Computed properties of LaZr2Pd2 (I4/mmm)

This crystal was built from LaZr2Ir2 (I4/mmm) by replacing Ir by Pd.

How was it computed?
We optimised the atoms and lattice with plane-wave r2SCAN in VASP, keeping the symmetry. We then ran the hybrid HSE06 (VASP) on the result. For comparison we relaxed it with PBEsol (VASP) and the machine-learned potential PET-OMat-S.

Computing times, on virtual CPUs of a shared Intel Xeon server
Method | k-points | One run
r2SCAN (VASP) | 8×8×8 | not given
r2SCAN (GPAW) | 8×8×8 | 10 min on 8 CPUs
PBEsol (VASP) | 8×8×8 | not given
r2SCAN+rVV10 (VASP) | 8×8×8 | not given
HSE06 (VASP) | 8×8×8 | not given
PET-OMat-S | n/a | under 1 s on 1 CPU
One run is the wall time to compute the 5-atom cell from scratch, at fixed geometry with those k-points, plus any analysis of its bands, orbitals and charges, which differs between methods. HSE06 (VASP) takes its exact exchange from every second k-point along each axis.

HSE06 tends to make a metal's bands too wide and its moments too large, so a GGA is often nearer to measurement. The density of states is a broadened average over interpolated bands, and can be 20% or more from the value at the Fermi level itself.

What does the calculation predict?
Formation energy (eV/atom): r2SCAN gives −0.505, PBEsol gives −0.458, PET-OMat-S gives −0.480
Volume per atom (Å³): r2SCAN gives 23.65, PBEsol gives 22.83, PET-OMat-S gives 23.85
Bulk modulus (GPa): PET-OMat-S gives 90
Density of states at E_F (states/eV per atom): r2SCAN gives 0.74, HSE06 gives 0.59, PBEsol gives 0.75

It has no band gap in r2SCAN. It has none in HSE06 either.

What is known of its stability?
At 0 K, PET-OMat-S finds no imaginary vibration in a supercell of 40 atoms.

Where are the atoms?
The crystal is tetragonal (I4/mmm). Its primitive cell in fractional coordinates:
a, b, c = 4.678, 4.678, 6.335 Å; α, β, γ = 111.67°, 68.33°, 90°
Zr 0.75 0.75 0.5
Zr 0.25 0.25 0.5
La 0 0 0
Pd 0.3761 0.6239 0.2478
Pd 0.6239 0.3761 0.7522